Relaxed structures: MnSnSe4

Sheets with different numbers of (100) layers were taken from layered MnSnSe4, stacked as in the bulk. Indices refer to the conventional cell of the ordered crystal (C2/m). On the hexagonal axes of the simpler crystal in which Mn and Sn aren't told apart, (100) is of the type {0001}. Each sheet stands free in vacuum, and its atoms and in-plane lattice relaxed.

MnSnSe4 (C2/m), spin-polarized, relaxed in rVV10 (our DFT code):
{"group": "C2/m", "cell": {"a": 13.202, "b": 3.783, "c": 6.668, "beta": 120.28}, "sites": [["Mn", "2a", 0, 0, 0], ["Se", "4i", 0.1251, 0.5, 0.9816], ["Se", "4i", 0.132, 0, 0.4336], ["Sn", "2d", 0, 0.5, 0.5]]}

MnSnSe4 (C2/m), spin-polarized, relaxed in LDA (SIESTA):
{"group": "C2/m", "cell": {"a": 12.633, "b": 3.686, "c": 6.558, "beta": 120.22}, "sites": [["Mn", "2a", 0, 0, 0], ["Se", "4i", 0.1277, 0.5, 0.2675], ["Se", "4i", 0.1356, 0, 0.8341], ["Sn", "2d", 0, 0.5, 0.5]]}

A sheet of MnSnSe4 (C2/m), 1 layer, spin-polarized, relaxed in r2SCAN+rVV10 (our DFT code):
6
Lattice="6.4085 0 0 0 3.6961 0 0 0 16.0084" pbc="T T F"
Se 4.4 0 6.483
Se 0.931 1.848 6.568
Mn 0 0 8.004
Sn 3.204 1.848 8.004
Se 5.478 1.848 9.441
Se 2.009 0 9.525

A sheet of MnSnSe4 (C2/m), 1 layer, spin-polarized, relaxed in rVV10 (our DFT code):
6
Lattice="6.5861 0 0 0 3.6882 0 0 0 16.0084" pbc="T T F"
Se 4.617 0 6.448
Se 0.957 1.844 6.548
Mn 0 0 8.004
Sn 3.293 1.844 8.004
Se 5.629 1.844 9.461
Se 1.969 0 9.561

A sheet of MnSnSe4 (C2/m), 1 layer, spin-polarized, relaxed in LDA (SIESTA):
6
Lattice="6.4526 0 0 0 3.5781 0 0 0 16.0084" pbc="T T F"
Se 4.545 0 6.464
Se 0.944 1.789 6.565
Mn 0 0 8.004
Sn 3.226 1.789 8.004
Se 5.508 1.789 9.444
Se 1.908 0 9.544

A sheet of MnSnSe4 (C2/m), 2 layers, spin-polarized, relaxed in r2SCAN+rVV10 (our DFT code):
12
Lattice="6.4196 0 0 0 3.7044 0 0 0 21.7092" pbc="T T F"
Se 4.345 0 6.315
Se 0.857 1.852 6.409
Sn 3.144 1.852 7.822
Mn 6.352 0 7.851
Se 1.951 0 9.347
Se 5.408 1.852 9.286
Se 4.228 0 12.423
Se 1.266 1.852 12.363
Sn 0.073 0 13.887
Mn 3.284 1.852 13.858
Se 2.36 0 15.3
Se 5.291 1.852 15.395

A sheet of MnSnSe4 (C2/m), 2 layers, spin-polarized, relaxed in rVV10 (our DFT code):
12
Lattice="6.6027 0 0 0 3.736 0 0 0 21.7092" pbc="T T F"
Se 4.592 0 6.386
Se 0.884 1.868 6.511
Sn 3.267 1.868 7.89
Mn 6.562 0 7.98
Se 5.586 1.868 9.405
Se 1.966 0 9.462
Se 1.343 1.868 12.247
Se 4.326 0 12.305
Mn 3.35 1.868 13.729
Sn 0.042 0 13.82
Se 2.424 0 15.199
Se 5.32 1.868 15.324

A sheet of MnSnSe4 (C2/m), 2 layers, spin-polarized, relaxed in LDA (SIESTA):
12
Lattice="6.4765 0 0 0 3.6507 0 0 0 21.7092" pbc="T T F"
Se 4.584 0 6.571
Se 0.895 1.825 6.718
Sn 3.251 1.825 8.023
Mn 6.475 0 8.176
Se 1.958 0 9.592
Se 5.505 1.825 9.552
Se 1.287 1.825 12.117
Se 4.216 0 12.157
Mn 3.247 1.825 13.533
Sn 6.471 0 13.687
Se 2.35 0 14.991
Se 5.138 1.825 15.138
